Relaxed structures: SnGe2Te3

In SnGe2Te3, every Te atom was replaced by S or Se. Each began in the structure of SnGe2Te3, and the atoms and the lattice relaxed within its symmetry.

SnGe2Te3 (Cm), relaxed in PBEsol (CP2K):
{"group": "Cm", "cell": {"a": 7.582, "b": 4.304, "c": 10.63, "beta": 90.69}, "sites": [["Ge", "2a", 0.1658, 0.5, 0.3252], ["Ge", "2a", 0.4993, 0.5, 0.0078], ["Sn", "2a", 0.3391, 0, 0.6667], ["Te", "2a", 0.0266, 0, 0.4766], ["Te", "2a", 0.1929, 0.5, 0.8431], ["Te", "2a", 0.3604, 0, 0.1597]]}

SnGe2S3 (Cm), relaxed in r2SCAN (VASP) (doubtful):
{"group": "Cm", "cell": {"a": 7.587, "b": 3.819, "c": 9.563, "beta": 95.41}, "sites": [["Ge", "2a", 0.141, 0.5, 0.3284], ["Ge", "2a", 0.4748, 0.5, 0.0128], ["S", "2a", 0.0459, 0, 0.4743], ["S", "2a", 0.2145, 0.5, 0.8364], ["S", "2a", 0.3754, 0, 0.1565], ["Sn", "2a", 0.3325, 0, 0.6706]]}

SnGe2S3 (Cm), relaxed in PBE (GPAW) (doubtful: it relaxed to a cell whose proportions differ from the given one's by over 8%):
{"group": "Cm", "cell": {"a": 7.156, "b": 3.903, "c": 9.654, "beta": 92.13}, "sites": [["Ge", "2a", 0.1505, 0.5, 0.3262], ["Ge", "2a", 0.4845, 0.5, 0.01], ["S", "2a", 0.0378, 0, 0.4762], ["S", "2a", 0.2049, 0.5, 0.8401], ["S", "2a", 0.3692, 0, 0.1583], ["Sn", "2a", 0.3372, 0, 0.6682]]}

SnGe2S3 (Cm), relaxed in PBEsol (CP2K) (doubtful: it relaxed to a cell whose proportions differ from the given one's by over 8%):
{"group": "Cm", "cell": {"a": 6.842, "b": 3.899, "c": 9.604, "beta": 90.42}, "sites": [["Ge", "2a", 0.1648, 0.5, 0.3217], ["Ge", "2a", 0.4984, 0.5, 0.0076], ["S", "2a", 0.0264, 0, 0.4764], ["S", "2a", 0.1927, 0.5, 0.8468], ["S", "2a", 0.3592, 0, 0.1616], ["Sn", "2a", 0.3426, 0, 0.6648]]}

SnGe2Se3 (Cm), relaxed in r2SCAN (VASP):
{"group": "Cm", "cell": {"a": 7.567, "b": 4.014, "c": 9.963, "beta": 93.28}, "sites": [["Ge", "2a", 0.1473, 0.5, 0.3279], ["Ge", "2a", 0.4812, 0.5, 0.0106], ["Se", "2a", 0.0407, 0, 0.4767], ["Se", "2a", 0.2079, 0.5, 0.8372], ["Se", "2a", 0.3714, 0, 0.1575], ["Sn", "2a", 0.3354, 0, 0.6691]]}

SnGe2Se3 (Cm), relaxed in PBE (GPAW):
{"group": "Cm", "cell": {"a": 7.371, "b": 4.062, "c": 10.05, "beta": 91.8}, "sites": [["Ge", "2a", 0.1545, 0.5, 0.3269], ["Ge", "2a", 0.4885, 0.5, 0.0093], ["Se", "2a", 0.0351, 0, 0.4769], ["Se", "2a", 0.2017, 0.5, 0.8394], ["Se", "2a", 0.3674, 0, 0.1582], ["Sn", "2a", 0.3369, 0, 0.6682]]}

SnGe2Se3 (Cm), relaxed in PBEsol (CP2K):
{"group": "Cm", "cell": {"a": 7.115, "b": 4.053, "c": 9.996, "beta": 90.5}, "sites": [["Ge", "2a", 0.1659, 0.5, 0.3237], ["Ge", "2a", 0.4995, 0.5, 0.0076], ["Se", "2a", 0.0258, 0, 0.4769], ["Se", "2a", 0.1922, 0.5, 0.8445], ["Se", "2a", 0.3594, 0, 0.1606], ["Sn", "2a", 0.3413, 0, 0.6657]]}
